Relaxed structures: RbBiO3

In RbBiO3, a fraction x of the Bi atoms was replaced by As. Every composition used one cell of 10 atoms with 2 of these sites, and the atoms and the lattice relaxed.

RbAsO3 (Pm-3m), relaxed in PBEsol (VASP):
{"group": "Pm-3m", "cell": {"a": 3.878}, "sites": [["As", "1b", 0.5, 0.5, 0.5], ["O", "3c", 0, 0.5, 0.5], ["Rb", "1a", 0, 0, 0]]}
